Relaxed structures: Ti3WAl2

In Ti3WAl2, one W atom in 4 was replaced by Cr, Mo or Re. All runs used one cell of 24 atoms, in which the atoms and the lattice relaxed.

Ti3WAl2 (P4/mmm), relaxed in HSE06:
{"group": "P4/mmm", "cell": {"a": 3.231, "c": 9.195}, "sites": [["Al", "2h", 0.5, 0.5, 0.1746], ["Ti", "1a", 0, 0, 0], ["Ti", "2g", 0, 0, 0.3425], ["W", "1d", 0.5, 0.5, 0.5]]}

Cr substituting for W in Ti3WAl2 (P4/mmm), 1 in 4, relaxed in r2SCAN:
{"group": "I4/mmm", "cell": {"a": 6.419, "c": 18.542}, "sites": [["Al", "4e", 0, 0, 0.1607], ["Al", "4e", 0, 0, 0.3361], ["Al", "8g", 0, 0.5, 0.1623], ["Cr", "2b", 0, 0, 0.5], ["Ti", "8f", 0.25, 0.25, 0.25], ["Ti", "16m", 0.2462, 0.2462, 0.4227], ["W", "2a", 0, 0, 0], ["W", "4c", 0, 0.5, 0]]}

Cr substituting for W in Ti3WAl2 (P4/mmm), 1 in 4, relaxed in PBEsol:
{"group": "I4/mmm", "cell": {"a": 6.366, "c": 18.493}, "sites": [["Al", "4e", 0, 0, 0.1607], ["Al", "4e", 0, 0, 0.3362], ["Al", "8g", 0, 0.5, 0.1623], ["Cr", "2b", 0, 0, 0.5], ["Ti", "8f", 0.25, 0.25, 0.25], ["Ti", "16m", 0.2462, 0.2462, 0.4232], ["W", "2a", 0, 0, 0], ["W", "4c", 0, 0.5, 0]]}

Cr substituting for W in Ti3WAl2 (P4/mmm), 1 in 4, relaxed in HSE06:
{"group": "I4/mmm", "cell": {"a": 6.41, "c": 18.486}, "sites": [["Al", "4e", 0, 0, 0.1603], ["Al", "4e", 0, 0, 0.3357], ["Al", "8g", 0, 0.5, 0.1622], ["Cr", "2b", 0, 0, 0.5], ["Ti", "8f", 0.25, 0.25, 0.25], ["Ti", "16m", 0.2453, 0.2453, 0.4229], ["W", "2a", 0, 0, 0], ["W", "4c", 0, 0.5, 0]]}

Mo substituting for W in Ti3WAl2 (P4/mmm), 1 in 4, relaxed in r2SCAN:
{"group": "I4/mmm", "cell": {"a": 6.465, "c": 18.481}, "sites": [["Al", "4e", 0, 0, 0.1623], ["Al", "4e", 0, 0, 0.3366], ["Al", "8g", 0, 0.5, 0.1627], ["Mo", "2b", 0, 0, 0.5], ["Ti", "8f", 0.25, 0.25, 0.25], ["Ti", "16m", 0.2492, 0.2492, 0.4216], ["W", "2a", 0, 0, 0], ["W", "4c", 0, 0.5, 0]]}

Mo substituting for W in Ti3WAl2 (P4/mmm), 1 in 4, relaxed in PBEsol:
{"group": "I4/mmm", "cell": {"a": 6.413, "c": 18.418}, "sites": [["Al", "4e", 0, 0, 0.1623], ["Al", "4e", 0, 0, 0.3367], ["Al", "8g", 0, 0.5, 0.1627], ["Mo", "2b", 0, 0, 0.5], ["Ti", "8f", 0.25, 0.25, 0.25], ["Ti", "16m", 0.2492, 0.2492, 0.422], ["W", "2a", 0, 0, 0], ["W", "4c", 0, 0.5, 0]]}

Mo substituting for W in Ti3WAl2 (P4/mmm), 1 in 4, relaxed in HSE06:
{"group": "I4/mmm", "cell": {"a": 6.457, "c": 18.42}, "sites": [["Al", "4e", 0, 0, 0.1621], ["Al", "4e", 0, 0, 0.3367], ["Al", "8g", 0, 0.5, 0.1625], ["Mo", "2b", 0, 0, 0.5], ["Ti", "8f", 0.25, 0.25, 0.25], ["Ti", "16m", 0.2489, 0.2489, 0.4217], ["W", "2a", 0, 0, 0], ["W", "4c", 0, 0.5, 0]]}

Re substituting for W in Ti3WAl2 (P4/mmm), 1 in 4, relaxed in r2SCAN:
{"group": "I4/mmm", "cell": {"a": 6.459, "c": 18.395}, "sites": [["Al", "4e", 0, 0, 0.162], ["Al", "4e", 0, 0, 0.3362], ["Al", "8g", 0, 0.5, 0.1627], ["Re", "2b", 0, 0, 0.5], ["Ti", "8f", 0.25, 0.25, 0.25], ["Ti", "16m", 0.2486, 0.2486, 0.4213], ["W", "2a", 0, 0, 0], ["W", "4c", 0, 0.5, 0]]}

Re substituting for W in Ti3WAl2 (P4/mmm), 1 in 4, relaxed in PBEsol:
{"group": "I4/mmm", "cell": {"a": 6.406, "c": 18.355}, "sites": [["Al", "4e", 0, 0, 0.162], ["Al", "4e", 0, 0, 0.3363], ["Al", "8g", 0, 0.5, 0.1627], ["Re", "2b", 0, 0, 0.5], ["Ti", "8f", 0.25, 0.25, 0.25], ["Ti", "16m", 0.2486, 0.2486, 0.4218], ["W", "2a", 0, 0, 0], ["W", "4c", 0, 0.5, 0]]}

Re substituting for W in Ti3WAl2 (P4/mmm), 1 in 4, relaxed in HSE06:
{"group": "I4/mmm", "cell": {"a": 6.453, "c": 18.303}, "sites": [["Al", "4e", 0, 0, 0.1618], ["Al", "4e", 0, 0, 0.3363], ["Al", "8g", 0, 0.5, 0.1626], ["Re", "2b", 0, 0, 0.5], ["Ti", "8f", 0.25, 0.25, 0.25], ["Ti", "16m", 0.2486, 0.2486, 0.4212], ["W", "2a", 0, 0, 0], ["W", "4c", 0, 0.5, 0]]}
